Triclinic Pb2CdS2Se from first principles

The starting structure is that of PbS (R3m), with 1/3 of the Pb replaced by Cd and 1/3 of the S replaced by Se in one ordered arrangement.

The geometry is from HSE06 (our DFT code, 420 eV cutoff). Values from r2SCAN (our DFT code) and the machine-learned potential MACE-MPA-0 follow a separate relaxation.

Computing times, on virtual CPUs of a shared AMD EPYC server
Method | k-points | One run
HSE06 (our DFT code) | 7×7×3 | 1.9 min on 2 CPUs
HSE06 (VASP) | 4×4×2 | not given
r2SCAN (our DFT code) | 7×7×3 | 2.2 min on 1 CPU
r2SCAN+rVV10 (our DFT code) | 7×7×3 | 66 s on 1 CPU
HISS (our DFT code) | 4×4×2 | 1.8 min on 1 CPU
MACE-MPA-0 | n/a | under 1 s on 1 CPU
One run is the wall time to compute the 6-atom cell from scratch, at fixed geometry with those k-points, plus any analysis of its bands, orbitals and charges, which differs between methods. Semilocal runs correct the energies, forces and stresses of HSE06 (VASP) and HISS (our DFT code) for a coarse k-mesh, and a single run's time leaves them out.

To within 0.02 Å, the relaxed crystal has the higher symmetry Cm. In a test of crystals so near a higher symmetry, about one in twenty had stopped over 1 meV per atom short of its minimum. Spin-orbit coupling is left out of the properties listed below, though the crystal holds Pb. The formation energy's elemental references include the S8 molecule.

data_Pb2CdS2Se
_symmetry_space_group_name_H-M 'P1'
_symmetry_Int_Tables_number 1
_cell_length_a 4.259
_cell_length_b 4.459
_cell_length_c 9.111
_cell_angle_alpha 103.26
_cell_angle_beta 103.49
_cell_angle_gamma 90
loop_
_atom_site_label
_atom_site_fract_x
_atom_site_fract_y
_atom_site_fract_z
S1 0.8404 0.7364 0.6809
S2 0.4884 0.3875 0.9772
Se1 0.1919 0.1102 0.3832
Cd1 0.3442 0.4041 0.6884
Pb1 0.9979 0.9883 0.9962
Pb2 0.6817 0.6515 0.3629

Method | Band gap (eV) | Formation energy (eV/atom) | Volume per atom (Å³) | Bulk modulus (GPa)
HSE06 | 1.52 | −0.591 | 27.25 | n/a
r2SCAN | 1.06 | −0.677 | 26.93 | n/a
MACE-MPA-0 | n/a | −0.527 | 27.79 | 23

In HSE06 the gap is indirect; the valence edge is mainly Se p and Pb s; the conduction edge is mainly Cd s and Pb p. PBEsol in our DFT code disagrees on the band gap, giving 0.47 eV.

At 0 K, PBEsol in our DFT code finds no imaginary vibration at the zone centre.